Relaxed structures: FePtNi6

A uniaxial stress strained FePtNi6 along [111]. Positive strain is tensile. The atoms and the rest of the lattice relaxed, so that the only stress is the imposed one.

FePtNi6 (Fm-3m), -1.5% uniaxial strain along [111], spin-polarized, relaxed in PBEsol (VASP):
{"group": "R-3m", "cell": {"a": 5.039, "c": 12.113}, "sites": [["Fe", "3b", 0, 0, 0.5], ["Ni", "9d", 0, 0.5, 0.5], ["Ni", "9e", 0, 0.5, 0], ["Pt", "3a", 0, 0, 0]]}

FePtNi6 (Fm-3m), -3% uniaxial strain along [111], spin-polarized, relaxed in PBEsol (VASP):
{"group": "R-3m", "cell": {"a": 5.061, "c": 11.928}, "sites": [["Fe", "3b", 0, 0, 0.5], ["Ni", "9d", 0, 0.5, 0.5], ["Ni", "9e", 0, 0.5, 0], ["Pt", "3a", 0, 0, 0]]}

FePtNi6 (Fm-3m), -4.5% uniaxial strain along [111], spin-polarized, relaxed in PBEsol (VASP):
{"group": "R-3m", "cell": {"a": 5.085, "c": 11.744}, "sites": [["Fe", "3b", 0, 0, 0.5], ["Ni", "9d", 0, 0.5, 0.5], ["Ni", "9e", 0, 0.5, 0], ["Pt", "3a", 0, 0, 0]]}

FePtNi6 (Fm-3m), -4.5% uniaxial strain along [111], other dimensions held, spin-polarized, relaxed in PBEsol (VASP):
{"group": "R-3m", "cell": {"a": 5.02, "c": 11.744}, "sites": [["Fe", "3b", 0, 0, 0.5], ["Ni", "9d", 0, 0.5, 0.5], ["Ni", "9e", 0, 0.5, 0], ["Pt", "3a", 0, 0, 0]]}
